V2MoZrN4 (P-6m2)

This crystal was derived from Ta2MoCrN4 (P-6m2; itself made from MoN by substitution) by replacing Ta by V, then replacing Cr by Zr.

r2SCAN: meta-GGA DFT (our DFT code), gave the structure
HSE06: hybrid DFT (our DFT code), relaxed for itself
PBEsol: plane-wave DFT (our DFT code), relaxed for itself
RPA@r2SCAN: random-phase approximation (VASP), at the r2SCAN geometry

Computing times, on virtual CPUs of a shared AMD EPYC server
Method | k-points | One run
r2SCAN (our DFT code) | 16×16×4 | 55 s on 1 CPU
PBEsol (our DFT code) | 16×16×4 | 31 s on 1 CPU
r2SCAN+rVV10 (our DFT code) | 16×16×4 | 90 s on 1 CPU
HSE06 (our DFT code) | 13×13×3 | 86 s on 4 CPUs
RPA@r2SCAN (VASP) | n/a | not given
PBEsol+DMFT (w2dynamics) | 22×22×6 | not given
One run is the wall time to compute the 8-atom cell from scratch, at fixed geometry with those k-points, plus any analysis of its bands, orbitals and charges, which differs between methods. The RPA's time for a cell covers about twenty starts of its program, on the primitive cell and several k-meshes, which count as one run. DMFT's k-points and times are for primitive cells, which can have fewer atoms, and one run covers its bands and all the iterations of its loop.

The RPA's numerical error is about 5 meV per atom in a crystal with a clear gap and 15 in one without, or at times three times that, so it doesn't resolve smaller differences. HSE06 tends to make a metal's bands too wide and its moments too large, so a GGA is often nearer to measurement. The density of states is a broadened average over interpolated bands, and can be 20% or more from the value at the Fermi level itself.

Hexagonal, P-6m2 (No. 187), with a = 2.887 Å, c = 10.973 Å
N 2h (1/3, 2/3, 0.1250), 2i (2/3, 1/3, 0.3558)
Zr 1b (0, 0, 1/2)
Mo 1a (0, 0, 0)
V 2g (0, 0, 0.2454)

At 0 K, PBEsol finds no imaginary vibration at the zone centre.

Formation energy (eV/atom): r2SCAN gives −1.033, HSE06 gives −0.903, PBEsol gives −1.069, RPA@r2SCAN gives −0.928
Volume per atom (Å³): r2SCAN gives 9.90, HSE06 gives 9.69, PBEsol gives 9.70
Bulk modulus (GPa): r2SCAN gives 307, HSE06 gives 327, PBEsol gives 315
Density of states at E_F (states/eV per atom): r2SCAN gives 0.60, HSE06 gives 0.41, PBEsol gives 0.60
Shear modulus (GPa): r2SCAN gives 172, HSE06 gives 175, PBEsol gives 180
Debye temperature from elasticity (K): r2SCAN gives 752, HSE06 gives 757, PBEsol gives 765
Highest phonon at Γ (cm⁻¹): HSE06 gives 613, PBEsol gives 608

It has no band gap in r2SCAN. It has none in HSE06 either. Dynamical mean-field theory (PBEsol+DMFT in w2dynamics; U = 3.7 eV and J = 0.53 eV on Mo d; U = 5.8 eV and J = 0.64 eV on V d; a static U of 6 eV on N p) describes the paramagnet at 600 K. Such results depend on U and J, and some true Mott insulators stay metals. The paramagnet is a Fermi liquid. It has a mass enhancement of 1.4 and no large unscreened d moment.